Relaxed structures: MgRuGa

In MgRuGa, every Ga atom was replaced by Al, In or Sn. Each began in the structure of MgRuGa, and the atoms and the lattice relaxed within its symmetry.

MgRuGa (Pmmm), relaxed in SCAN (VASP):
{"group": "Pmmm", "cell": {"a": 2.941, "b": 4.002, "c": 4.519}, "sites": [["Ga", "1g", 0, 0.5, 0.5], ["Mg", "1a", 0, 0, 0], ["Ru", "1d", 0.5, 0, 0.5]]}

MgRuGa (Pmmm), relaxed in r2SCAN-L (VASP):
{"group": "Pmmm", "cell": {"a": 2.965, "b": 4.051, "c": 4.544}, "sites": [["Ga", "1g", 0, 0.5, 0.5], ["Mg", "1a", 0, 0, 0], ["Ru", "1d", 0.5, 0, 0.5]]}

MgRuAl (Pmmm), spin-polarized, relaxed in LDA (GPAW):
{"group": "Pmmm", "cell": {"a": 2.883, "b": 4.011, "c": 4.557}, "sites": [["Al", "1g", 0, 0.5, 0.5], ["Mg", "1a", 0, 0, 0], ["Ru", "1d", 0.5, 0, 0.5]]}

MgRuAl (Pmmm), spin-polarized, relaxed in SCAN (VASP):
{"group": "Pmmm", "cell": {"a": 2.894, "b": 4.014, "c": 4.64}, "sites": [["Al", "1g", 0, 0.5, 0.5], ["Mg", "1a", 0, 0, 0], ["Ru", "1d", 0.5, 0, 0.5]]}

MgRuAl (Pmmm), spin-polarized, relaxed in r2SCAN-L (VASP):
{"group": "Pmmm", "cell": {"a": 2.922, "b": 4.07, "c": 4.601}, "sites": [["Al", "1g", 0, 0.5, 0.5], ["Mg", "1a", 0, 0, 0], ["Ru", "1d", 0.5, 0, 0.5]]}

MgRuAl (Pmmm), spin-polarized, relaxed in HSE06 (our DFT code):
{"group": "Pmmm", "cell": {"a": 2.898, "b": 4.023, "c": 4.676}, "sites": [["Al", "1g", 0, 0.5, 0.5], ["Mg", "1a", 0, 0, 0], ["Ru", "1d", 0.5, 0, 0.5]]}

MgRuAl (Pmmm), spin-polarized, relaxed in HISS (our DFT code):
{"group": "Pmmm", "cell": {"a": 2.895, "b": 4.001, "c": 4.689}, "sites": [["Al", "1g", 0, 0.5, 0.5], ["Mg", "1a", 0, 0, 0], ["Ru", "1d", 0.5, 0, 0.5]]}

MgRuIn (Pmmm), relaxed in PBEsol (our DFT code):
{"group": "Pmmm", "cell": {"a": 3.0, "b": 4.457, "c": 4.52}, "sites": [["In", "1g", 0, 0.5, 0.5], ["Mg", "1a", 0, 0, 0], ["Ru", "1d", 0.5, 0, 0.5]]}

MgRuIn (Pmmm), relaxed in LDA (GPAW):
{"group": "Pmmm", "cell": {"a": 2.976, "b": 4.402, "c": 4.457}, "sites": [["In", "1g", 0, 0.5, 0.5], ["Mg", "1a", 0, 0, 0], ["Ru", "1d", 0.5, 0, 0.5]]}

MgRuIn (Pmmm), relaxed in SCAN (VASP):
{"group": "Pmmm", "cell": {"a": 3.004, "b": 4.466, "c": 4.477}, "sites": [["In", "1g", 0, 0.5, 0.5], ["Mg", "1a", 0, 0, 0], ["Ru", "1f", 0.5, 0.5, 0]]}

MgRuIn (Pmmm), relaxed in r2SCAN-L (VASP):
{"group": "Pmmm", "cell": {"a": 3.038, "b": 4.491, "c": 4.512}, "sites": [["In", "1g", 0, 0.5, 0.5], ["Mg", "1a", 0, 0, 0], ["Ru", "1f", 0.5, 0.5, 0]]}

MgRuIn (Pmmm), relaxed in HSE06 (our DFT code):
{"group": "Pmmm", "cell": {"a": 3.052, "b": 4.442, "c": 4.457}, "sites": [["In", "1g", 0, 0.5, 0.5], ["Mg", "1a", 0, 0, 0], ["Ru", "1d", 0.5, 0, 0.5]]}

MgRuIn (Pmmm), relaxed in HISS (our DFT code):
{"group": "Pmmm", "cell": {"a": 3.033, "b": 4.434, "c": 4.442}, "sites": [["In", "1g", 0, 0.5, 0.5], ["Mg", "1a", 0, 0, 0], ["Ru", "1f", 0.5, 0.5, 0]]}

MgRuSn (Pmmm), relaxed in PBEsol (our DFT code):
{"group": "Pmmm", "cell": {"a": 3.022, "b": 4.356, "c": 4.595}, "sites": [["Mg", "1a", 0, 0, 0], ["Ru", "1d", 0.5, 0, 0.5], ["Sn", "1g", 0, 0.5, 0.5]]}

MgRuSn (Pmmm), relaxed in LDA (GPAW):
{"group": "Pmmm", "cell": {"a": 2.997, "b": 4.314, "c": 4.535}, "sites": [["Mg", "1a", 0, 0, 0], ["Ru", "1d", 0.5, 0, 0.5], ["Sn", "1g", 0, 0.5, 0.5]]}

MgRuSn (Pmmm), relaxed in SCAN (VASP):
{"group": "Pmmm", "cell": {"a": 3.023, "b": 4.355, "c": 4.568}, "sites": [["Mg", "1a", 0, 0, 0], ["Ru", "1d", 0.5, 0, 0.5], ["Sn", "1g", 0, 0.5, 0.5]]}

MgRuSn (Pmmm), relaxed in HSE06 (our DFT code):
{"group": "Pmmm", "cell": {"a": 3.03, "b": 4.35, "c": 4.59}, "sites": [["Mg", "1a", 0, 0, 0], ["Ru", "1d", 0.5, 0, 0.5], ["Sn", "1g", 0, 0.5, 0.5]]}

MgRuSn (Pmmm), relaxed in HISS (our DFT code):
{"group": "Pmmm", "cell": {"a": 3.024, "b": 4.325, "c": 4.575}, "sites": [["Mg", "1a", 0, 0, 0], ["Ru", "1d", 0.5, 0, 0.5], ["Sn", "1g", 0, 0.5, 0.5]]}

MgRuSn (Pmmm), held on the lattice of MgRuGa, relaxed in r2SCAN (our DFT code):
{"group": "Pmmm", "cell": {"a": 2.95, "b": 4.025, "c": 4.563}, "sites": [["Mg", "1a", 0, 0, 0], ["Ru", "1d", 0.5, 0, 0.5], ["Sn", "1g", 0, 0.5, 0.5]]}

MgRuSn (Pmmm), held on the lattice of MgRuGa, relaxed in PBEsol (our DFT code):
{"group": "Pmmm", "cell": {"a": 2.927, "b": 4.023, "c": 4.57}, "sites": [["Mg", "1a", 0, 0, 0], ["Ru", "1d", 0.5, 0, 0.5], ["Sn", "1g", 0, 0.5, 0.5]]}

MgRuSn (Pmmm), held on the lattice of MgRuGa, relaxed in LDA (GPAW):
{"group": "Pmmm", "cell": {"a": 2.906, "b": 3.987, "c": 4.513}, "sites": [["Mg", "1a", 0, 0, 0], ["Ru", "1d", 0.5, 0, 0.5], ["Sn", "1g", 0, 0.5, 0.5]]}

MgRuSn (Pmmm), held on the lattice of MgRuGa, relaxed in SCAN (VASP):
{"group": "Pmmm", "cell": {"a": 2.94, "b": 4.003, "c": 4.519}, "sites": [["Mg", "1a", 0, 0, 0], ["Ru", "1d", 0.5, 0, 0.5], ["Sn", "1g", 0, 0.5, 0.5]]}

MgRuSn (Pmmm), held on the lattice of MgRuGa, relaxed in r2SCAN-L (VASP):
{"group": "Pmmm", "cell": {"a": 2.965, "b": 4.051, "c": 4.544}, "sites": [["Mg", "1a", 0, 0, 0], ["Ru", "1d", 0.5, 0, 0.5], ["Sn", "1g", 0, 0.5, 0.5]]}

MgRuSn (Pmmm), held on the lattice of MgRuGa, relaxed in HSE06 (our DFT code):
{"group": "Pmmm", "cell": {"a": 2.977, "b": 3.986, "c": 4.534}, "sites": [["Mg", "1a", 0, 0, 0], ["Ru", "1d", 0.5, 0, 0.5], ["Sn", "1g", 0, 0.5, 0.5]]}

MgRuSn (Pmmm), held on the lattice of MgRuGa, relaxed in HISS (our DFT code):
{"group": "Pmmm", "cell": {"a": 2.985, "b": 3.945, "c": 4.512}, "sites": [["Mg", "1a", 0, 0, 0], ["Ru", "1d", 0.5, 0, 0.5], ["Sn", "1g", 0, 0.5, 0.5]]}
